Relaxed structures: Cu2AlGaO4

In Cu2AlGaO4, every O atom was replaced by S or Se. Each began in the structure of Cu2AlGaO4, and the atoms and the lattice relaxed within its symmetry.

Cu2AlGaS4 (P-3m1), relaxed in PBE (VASP):
{"group": "P-3m1", "cell": {"a": 3.609, "c": 13.771}, "sites": [["Al", "1a", 0, 0, 0], ["Cu", "2d", "1/3", "2/3", 0.2487], ["Ga", "1b", 0, 0, 0.5], ["S", "2d", "1/3", "2/3", 0.0924], ["S", "2d", "1/3", "2/3", 0.4041]]}
